Computed properties of YSc2Al2As5 (R3m)

This crystal was modelled from YSc2Al2N5 (R3m; itself made from ScN by substitution) by replacing N by As.

PBE: plane-wave DFT (VASP), gave the structure
MACE-MPA-0: machine-learned potential, relaxed for itself

Computing times, on virtual CPUs of a shared server
Method | k-points | One run
PBE (VASP) | 10×10×10 | 3.6 min on 8 CPUs
r2SCAN (VASP) | 10×10×10 | 11 min on 8 CPUs
MACE-MPA-0 | n/a | under 1 s on 1 CPU
One run is the wall time to compute the 10-atom cell from scratch, at fixed geometry with those k-points, plus any analysis of its bands, orbitals and charges, which differs between methods.

The density of states is a broadened average over interpolated bands, and can be 20% or more from the value at the Fermi level itself.

The crystal is trigonal (R3m). Its primitive cell in POSCAR format:
YSc2Al2As5
1.0
-1.9349 -3.3514 0
1.9349 -3.3514 0
1.9349 1.1171 15.9258
As Al Sc Y
5 2 2 1
Direct
0.3917 0.3042 0.0875
0.1938 0.9031 0.2907
0.0122 0.4939 0.5183
0.7991 0.1005 0.6986
0.6037 0.6981 0.9056
0.9983 0.0009 0.9974
0.4037 0.7981 0.6056
0.7951 0.6024 0.1927
0.2011 0.3994 0.8017
0.6013 0.1994 0.4019

Property | PBE | MACE-MPA-0
Formation energy (eV/atom) | −0.860 | −0.839
Volume per atom (Å³) | 20.66 | 20.56
Bulk modulus (GPa) | n/a | 80
Density of states at E_F (states/eV per atom) | 0.18 | n/a

It has no band gap in PBE, and the states at the Fermi level are mainly As p and Sc d.

At 0 K, MACE-MPA-0 finds no imaginary vibration in a supercell of 40 atoms.